Relaxed structures: Ga3NAs2

In Ga3NAs2, every Ga atom was replaced by B, Al or In. Each began in the structure of Ga3NAs2, and the atoms and the lattice relaxed within its symmetry.

B3NAs2 (P3m1), unstable to distortion according to a learned potential, relaxed in r2SCAN (VASP):
{"group": "P3m1", "cell": {"a": 3.174, "c": 15.41}, "sites": [["As", "1a", 0, 0, 0.611], ["As", "1b", "1/3", "2/3", 0.2924], ["As", "1b", "1/3", "2/3", 0.7927], ["As", "1c", "2/3", "1/3", 0.974], ["B", "1a", 0, 0, 0.0255], ["B", "1a", 0, 0, 0.4781], ["B", "1b", "1/3", "2/3", 0.1601], ["B", "1b", "1/3", "2/3", 0.6592], ["B", "1c", "2/3", "1/3", 0.3437], ["B", "1c", "2/3", "1/3", 0.841], ["N", "1a", 0, 0, 0.127], ["N", "1c", "2/3", "1/3", 0.4454]]}

B3NAs2 (P3m1), unstable to distortion according to a learned potential, relaxed in PBEsol (VASP):
{"group": "P3m1", "cell": {"a": 3.162, "c": 15.408}, "sites": [["As", "1a", 0, 0, 0.6103], ["As", "1b", "1/3", "2/3", 0.2922], ["As", "1b", "1/3", "2/3", 0.7924], ["As", "1c", "2/3", "1/3", 0.974], ["B", "1a", 0, 0, 0.0265], ["B", "1a", 0, 0, 0.4772], ["B", "1b", "1/3", "2/3", 0.1596], ["B", "1b", "1/3", "2/3", 0.6592], ["B", "1c", "2/3", "1/3", 0.3442], ["B", "1c", "2/3", "1/3", 0.8415], ["N", "1a", 0, 0, 0.1275], ["N", "1c", "2/3", "1/3", 0.4455]]}

Al3NAs2 (P3m1), unstable to distortion according to a learned potential, relaxed in r2SCAN (VASP):
{"group": "P3m1", "cell": {"a": 3.715, "c": 18.403}, "sites": [["Al", "1a", 0, 0, 0.03], ["Al", "1a", 0, 0, 0.4737], ["Al", "1b", "1/3", "2/3", 0.1592], ["Al", "1b", "1/3", "2/3", 0.6582], ["Al", "1c", "2/3", "1/3", 0.3446], ["Al", "1c", "2/3", "1/3", 0.8436], ["As", "1a", 0, 0, 0.6053], ["As", "1b", "1/3", "2/3", 0.2904], ["As", "1b", "1/3", "2/3", 0.7903], ["As", "1c", "2/3", "1/3", 0.9754], ["N", "1a", 0, 0, 0.1323], ["N", "1c", "2/3", "1/3", 0.4471]]}

Al3NAs2 (P3m1), unstable to distortion according to a learned potential, relaxed in PBEsol (VASP):
{"group": "P3m1", "cell": {"a": 3.706, "c": 18.502}, "sites": [["Al", "1a", 0, 0, 0.0312], ["Al", "1a", 0, 0, 0.4724], ["Al", "1b", "1/3", "2/3", 0.1586], ["Al", "1b", "1/3", "2/3", 0.658], ["Al", "1c", "2/3", "1/3", 0.3455], ["Al", "1c", "2/3", "1/3", 0.8441], ["As", "1a", 0, 0, 0.6042], ["As", "1b", "1/3", "2/3", 0.29], ["As", "1b", "1/3", "2/3", 0.7897], ["As", "1c", "2/3", "1/3", 0.9754], ["N", "1a", 0, 0, 0.1332], ["N", "1c", "2/3", "1/3", 0.4476]]}

In3NAs2 (P3m1), relaxed in r2SCAN (VASP):
{"group": "P3m1", "cell": {"a": 4.053, "c": 20.151}, "sites": [["As", "1a", 0, 0, 0.6079], ["As", "1b", "1/3", "2/3", 0.2901], ["As", "1b", "1/3", "2/3", 0.7899], ["As", "1c", "2/3", "1/3", 0.972], ["In", "1a", 0, 0, 0.0256], ["In", "1a", 0, 0, 0.4764], ["In", "1b", "1/3", "2/3", 0.1595], ["In", "1b", "1/3", "2/3", 0.6597], ["In", "1c", "2/3", "1/3", 0.3429], ["In", "1c", "2/3", "1/3", 0.8426], ["N", "1a", 0, 0, 0.1328], ["N", "1c", "2/3", "1/3", 0.4506]]}

Al3NAs2 (P3m1), held on the lattice of Ga3NAs2, relaxed in r2SCAN (VASP):
{"group": "P3m1", "cell": {"a": 3.758, "c": 18.481}, "sites": [["Al", "1a", 0, 0, 0.0296], ["Al", "1a", 0, 0, 0.4738], ["Al", "1b", "1/3", "2/3", 0.1592], ["Al", "1b", "1/3", "2/3", 0.6581], ["Al", "1c", "2/3", "1/3", 0.3445], ["Al", "1c", "2/3", "1/3", 0.8432], ["As", "1a", 0, 0, 0.6059], ["As", "1b", "1/3", "2/3", 0.2909], ["As", "1b", "1/3", "2/3", 0.7907], ["As", "1c", "2/3", "1/3", 0.9756], ["N", "1a", 0, 0, 0.1317], ["N", "1c", "2/3", "1/3", 0.4468]]}

Al3NAs2 (P3m1), held on the lattice of Ga3NAs2, relaxed in PBEsol (VASP):
{"group": "P3m1", "cell": {"a": 3.746, "c": 18.516}, "sites": [["Al", "1a", 0, 0, 0.0308], ["Al", "1a", 0, 0, 0.4725], ["Al", "1b", "1/3", "2/3", 0.1586], ["Al", "1b", "1/3", "2/3", 0.6578], ["Al", "1c", "2/3", "1/3", 0.3452], ["Al", "1c", "2/3", "1/3", 0.8437], ["As", "1a", 0, 0, 0.6048], ["As", "1b", "1/3", "2/3", 0.2905], ["As", "1b", "1/3", "2/3", 0.7901], ["As", "1c", "2/3", "1/3", 0.9756], ["N", "1a", 0, 0, 0.1328], ["N", "1c", "2/3", "1/3", 0.4475]]}
